Trigonal BaPtZnGa from first principles

BaPtZnGa was built from SrPtZnGa (R3m; itself made from BaCu2Ga by substitution) by replacing Sr by Ba.

Structure relaxed by PBEsol in the program GPAW. Also run on that structure: r2SCAN (our DFT code). Relaxed separately: the machine-learned potential PET-OMAD-S and PBE (our DFT code).

Computing times, on virtual CPUs of a shared Intel Xeon (Granite Rapids) server
Method | k-points | One run
PBEsol (GPAW) | 9×9×9 | not given
PBE (our DFT code) | 9×9×9 | 37 s on 1 CPU
r2SCAN (our DFT code) | 9×9×9 | 2.4 min on 1 CPU
PET-OMAD-S | n/a | under 1 s on 1 CPU
One run is the wall time to compute the 4-atom cell from scratch, at fixed geometry with those k-points, plus any analysis of its bands, orbitals and charges, which differs between methods.

The density of states is a broadened average over interpolated bands, and can be 20% or more from the value at the Fermi level itself. The Fermi velocity is from interpolated bands, which at times puts it 10 to 20% too low.

Property | PBEsol | PET-OMAD-S | r2SCAN | PBE
Formation energy (eV/atom) | −0.574 | −0.571 | n/a | −0.604
Volume per atom (Å³) | 23.95 | 23.84 | n/a | 25.00
Bulk modulus (GPa) | n/a | 56 | n/a | n/a
Density of states at E_F (states/eV per atom) | 0.49 | n/a | 0.44 | 0.52
Mean Fermi velocity (10⁵ m/s) | 5.5 | n/a | 6.0 | 5.3

It has no band gap in PBEsol.

At 0 K, PET-OMAD-S finds no imaginary vibration in a supercell of 32 atoms.

The crystal is trigonal (R3m). Its primitive cell in extended XYZ format, in Å:
4
Lattice="2.2051 3.8194 0 -2.2051 3.8194 0 0 -2.5463 5.6877" pbc="T T T"
Zn 0 0 3.321
Ga 0 2.546 2.539
Ba 0 0 0.098
Pt 0 5.093 2.573